Crystal record: BaSrPtZn (R3m)

The starting structure is a calculated one from the Alexandria database (agm005189560).

Method
We optimised the atoms and lattice with plane-wave r2SCAN in our DFT code, keeping the symmetry. We then ran the hybrid HSE06 (our DFT code) on the result. For comparison we relaxed it with PBEsol (our DFT code) and the machine-learned potential SevenNet-0.

Computing times, on virtual CPUs of a shared AMD EPYC server
Method | k-points | One run
r2SCAN (our DFT code) | 10×10×10 | 2 min on 1 CPU
r2SCAN (VASP) | 10×10×10 | not given
PBEsol (our DFT code) | 10×10×10 | 60 s on 1 CPU
r2SCAN+SOC (our DFT code) | 10×10×10 | 1.8 min on 2 CPUs
rMS-RPBEl (VASP) | 10×10×10 | not given
HSE06 (our DFT code) | 10×10×10 | 59 s on 12 CPUs
SevenNet-0 | n/a | under 1 s on 1 CPU
One run is the wall time to compute the 4-atom cell from scratch, at fixed geometry with those k-points, plus any analysis of its bands, orbitals and charges, which differs between methods.

The Fermi velocity is from interpolated bands, which at times puts it 10 to 20% too low. HSE06 tends to make a metal's bands too wide and its moments too large, so a GGA is often nearer to measurement. The density of states is a broadened average over interpolated bands, and can be 20% or more from the value at the Fermi level itself.

Structure
The crystal is trigonal (R3m). Its primitive cell in extended XYZ format, in Å:
4
Lattice="-2.2363 3.8734 0 2.2363 3.8734 0 -2.2363 -1.2911 -8.1675" pbc="T T T"
Zn 0 5.165 -2.184
Sr -2.236 3.873 -4.124
Ba -2.236 3.873 -0.035
Pt 0 2.582 -2.175

Properties
Property | r2SCAN | HSE06 | PBEsol | SevenNet-0
Formation energy (eV/atom) | −0.634 | n/a | −0.547 | −0.677
Volume per atom (Å³) | 35.37 | n/a | 33.77 | 36.63
Bulk modulus (GPa) | n/a | n/a | 23 | 17
Density of states at E_F (states/eV per atom) | 0.60 | 0.50 | 0.67 | n/a
Shear modulus (GPa) | n/a | n/a | 9 | 3
Debye temperature from elasticity (K) | n/a | n/a | 126 | 78
Highest phonon at Γ (cm⁻¹) | n/a | n/a | 182 | 154
Mean Fermi velocity (10⁵ m/s) | 3.4 | 4.2 | 3.1 | n/a

It has no band gap in r2SCAN. It has none in HSE06 either. With 13×13×13 k-points in place of 10×10×10, r2SCAN gives a mean Fermi velocity of 3.7 × 10⁵ m/s.

Stability
At 0 K, PBEsol finds no imaginary vibration at the zone centre.